Relaxed structures: CdS

One point defect at a time was put into CdS: S vacancy; Cd vacancy; S-on-Cd antisite. The perfect cell has 32 atoms. Its lattice was held, and the atoms relaxed.

A neutral S vacancy in CdS (F-43m), 32-atom cell, relaxed in PBEsol (GPAW):
{"group": "I-43m", "cell": {"a": 11.634}, "sites": [["Cd", "8c", 0.1038, 0.1038, 0.1038], ["Cd", "24g", 0.1251, 0.3723, 0.3723], ["S", "6b", 0, 0, 0.5], ["S", "24g", 0.002, 0.2437, 0.2437]]}

A neutral Cd vacancy in CdS (F-43m), 32-atom cell, spin-polarized, relaxed in PBEsol (GPAW):
{"group": "I-43m", "cell": {"a": 11.634}, "sites": [["Cd", "6b", 0, 0, 0.5], ["Cd", "24g", 0.0035, 0.2456, 0.7544], ["S", "8c", 0.1181, 0.1181, 0.8819], ["S", "24g", 0.1252, 0.3741, 0.6259]]}

A neutral S-on-Cd antisite in CdS (F-43m), 32-atom cell, relaxed in PBEsol (GPAW) (doubtful):
32
Lattice="5.817 -5.817 5.817 5.817 5.817 -5.817 5.817 5.817 5.817" pbc="T T T"
Cd 5.712 2.895 -2.862
Cd 8.635 5.876 -2.934
S 10.084 4.41 -1.471
S 7.263 1.52 -1.43
Cd 5.819 0.016 -0.01
Cd 11.622 5.779 0.003
Cd 8.748 2.92 0.101
S 4.316 1.452 1.427
S 10.224 1.461 1.402
S 7.256 -1.406 1.486
S 7.226 4.388 1.474
S 13.096 4.41 1.542
S 10.166 7.238 1.46
Cd 8.778 0.111 2.847
Cd 5.774 -2.84 2.941
Cd 5.836 2.837 2.87
Cd 11.524 2.92 2.878
Cd 8.682 5.815 2.943
Cd 14.56 5.876 2.99
S 7.284 -4.282 4.342
S 10.14 -1.406 4.369
S 7.25 1.42 4.376
S 13.055 1.52 4.362
S 4.442 4.294 4.426
S 10.151 4.388 4.4
S 6.236 5.293 5.39
Cd 11.636 0.016 5.807
Cd 8.756 2.837 5.789
Cd 8.685 -2.84 5.851
Cd 14.487 2.895 5.914
S 7.199 4.294 7.183
S 10.199 1.452 7.31
